Relaxed structures: InGaSeTe

Biaxial strain was applied to InGaSeTe in the (100) plane. Positive strain is tensile. Indices refer to the conventional cell of the ordered crystal (Cm). The atoms and the rest of the lattice relaxed, so that the only stress is the imposed one.

InGaSeTe (Cm), unstable to distortion according to a learned potential, relaxed in PBEsol (VASP):
{"group": "Cm", "cell": {"a": 17.787, "b": 4.153, "c": 8.225, "beta": 103.41}, "sites": [["Ga", "2a", 0.1585, 0.5, 0.8286], ["Ga", "2a", 0.3398, 0, 0.1806], ["Ga", "2a", 0.3412, 0, 0.6603], ["In", "2a", 0.1669, 0.5, 0.3339], ["In", "2a", 0.4957, 0.5, 0.4973], ["In", "2a", 0.4965, 0.5, 0.9987], ["Se", "2a", 0.3351, 0.5, 0.4182], ["Se", "2a", 0.4984, 0, 0.2517], ["Se", "2a", 0.4997, 0, 0.7472], ["Te", "2a", 0.1691, 0, 0.0759], ["Te", "2a", 0.1704, 0, 0.5938], ["Te", "2a", 0.3288, 0.5, 0.9137]]}

InGaSeTe (Cm), -0.5% biaxial strain in the (100) plane, relaxed in PBEsol (VASP):
{"group": "Cm", "cell": {"a": 17.834, "b": 4.131, "c": 8.184, "beta": 103.21}, "sites": [["Ga", "2a", 0.1589, 0.5, 0.3394], ["Ga", "2a", 0.1602, 0.5, 0.8188], ["Ga", "2a", 0.3416, 0, 0.1718], ["In", "2a", 0.0035, 0, 0.0012], ["In", "2a", 0.0043, 0, 0.5024], ["In", "2a", 0.3332, 0, 0.6666], ["Se", "2a", 0.0003, 0.5, 0.2525], ["Se", "2a", 0.0016, 0.5, 0.7484], ["Se", "2a", 0.1649, 0, 0.5819], ["Te", "2a", 0.1712, 0, 0.086], ["Te", "2a", 0.3295, 0.5, 0.4063], ["Te", "2a", 0.3308, 0.5, 0.9247]]}

InGaSeTe (Cm), -1% biaxial strain in the (100) plane, relaxed in PBEsol (VASP):
{"group": "Cm", "cell": {"a": 17.893, "b": 4.111, "c": 8.143, "beta": 103.0}, "sites": [["Ga", "2a", 0.159, 0.5, 0.3396], ["Ga", "2a", 0.1602, 0.5, 0.8186], ["Ga", "2a", 0.3418, 0, 0.1719], ["In", "2a", 0.0035, 0, 0.0014], ["In", "2a", 0.0043, 0, 0.5024], ["In", "2a", 0.3334, 0, 0.6668], ["Se", "2a", 0.0002, 0.5, 0.2523], ["Se", "2a", 0.0015, 0.5, 0.7485], ["Se", "2a", 0.165, 0, 0.5818], ["Te", "2a", 0.1711, 0, 0.0857], ["Te", "2a", 0.3294, 0.5, 0.406], ["Te", "2a", 0.3305, 0.5, 0.925]]}

InGaSeTe (Cm), -1.5% biaxial strain in the (100) plane, relaxed in PBEsol (VASP):
{"group": "Cm", "cell": {"a": 17.958, "b": 4.09, "c": 8.102, "beta": 102.72}, "sites": [["Ga", "2a", 0.1577, 0.5, 0.8276], ["Ga", "2a", 0.3397, 0, 0.1819], ["Ga", "2a", 0.3408, 0, 0.6605], ["In", "2a", 0.1664, 0.5, 0.3328], ["In", "2a", 0.4956, 0.5, 0.4975], ["In", "2a", 0.4964, 0.5, 0.9985], ["Se", "2a", 0.335, 0.5, 0.4188], ["Se", "2a", 0.4987, 0, 0.2513], ["Se", "2a", 0.5, 0, 0.7479], ["Te", "2a", 0.1698, 0, 0.0745], ["Te", "2a", 0.1708, 0, 0.5941], ["Te", "2a", 0.3291, 0.5, 0.9146]]}

InGaSeTe (Cm), -1.5% biaxial strain in the (100) plane, other dimensions held, relaxed in PBEsol (VASP):
{"group": "Cm", "cell": {"a": 17.774, "b": 4.09, "c": 8.102, "beta": 103.22}, "sites": [["Ga", "2a", 0.1591, 0.5, 0.34], ["Ga", "2a", 0.1604, 0.5, 0.819], ["Ga", "2a", 0.3416, 0, 0.1716], ["In", "2a", 0.0034, 0, 0.0014], ["In", "2a", 0.0042, 0, 0.5024], ["In", "2a", 0.3333, 0, 0.6665], ["Se", "2a", 0.0003, 0.5, 0.2523], ["Se", "2a", 0.0016, 0.5, 0.7487], ["Se", "2a", 0.1651, 0, 0.5818], ["Te", "2a", 0.1713, 0, 0.0859], ["Te", "2a", 0.3293, 0.5, 0.4056], ["Te", "2a", 0.3303, 0.5, 0.9249]]}
